Computed properties of KSrBiI6 (P312)

This crystal was modelled from KCaBiI6 (P312) by replacing Ca by Sr.

How was it computed?
The geometry is from r2SCAN (our DFT code, 500 eV cutoff) under symmetry constraints. Single-point runs followed with the hybrid HSE06 (VASP). Values from PBEsol (our DFT code) follow a separate relaxation.

Computing times, on virtual CPUs of a shared AMD EPYC server
Method | k-points | One run
r2SCAN (our DFT code) | 4×4×4 | 88 s on 1 CPU
PBEsol (our DFT code) | 4×4×4 | 50 s on 1 CPU
r2SCAN+SOC (our DFT code) | 4×4×4 | 2.2 min on 2 CPUs
HSE06 (VASP) | 2×2×2 | not given
DD-PBE0 (our DFT code) | 2×2×2 | 73 s on 1 CPU
One run is the wall time to compute the 9-atom cell from scratch, at fixed geometry with those k-points, plus any analysis of its bands, orbitals and charges, which differs between methods. One run of DD-PBE0 (our DFT code) leaves out the run for its permittivity.

Spin-orbit coupling is left out of the properties listed below, though the crystal holds Bi and I. The formation energy's elemental references include the I2 molecule.

Where are the atoms?
data_KSrBiI6
_symmetry_space_group_name_H-M 'P312'
_symmetry_Int_Tables_number 149
_cell_length_a 8.179
_cell_length_b 8.179
_cell_length_c 7.596
_cell_angle_alpha 90
_cell_angle_beta 90
_cell_angle_gamma 120
loop_
_atom_site_label
_atom_site_fract_x
_atom_site_fract_y
_atom_site_fract_z
K1 0 0 0
Sr1 0.3333 0.6667 0.5
I1 0.6478 0.017 0.2604
Bi1 0.6667 0.3333 0.5

K has 6 I at 3.55 Å; Sr has 6 I at 3.28 Å; Bi has 6 I at 3.10 Å.

What does the calculation predict?
Band gap (eV): r2SCAN gives 3.24, HSE06 gives 3.71, PBEsol gives 2.85
Formation energy (eV/atom): r2SCAN gives −1.418, PBEsol gives −1.287
Volume per atom (Å³): r2SCAN gives 48.90, PBEsol gives 46.95
Bulk modulus (GPa): PBEsol gives 10
Harmonic-mean electron mass (m_e): PBEsol gives 0.946
Long-wavelength refractive index: r2SCAN gives 1.93, PBEsol gives 2.02

In r2SCAN the gap is nearly direct; the valence edge is mainly I p; the conduction edge is mainly Bi p and I p.

What is known of its stability?
At 0 K, r2SCAN finds a vibration that is very soft or unstable.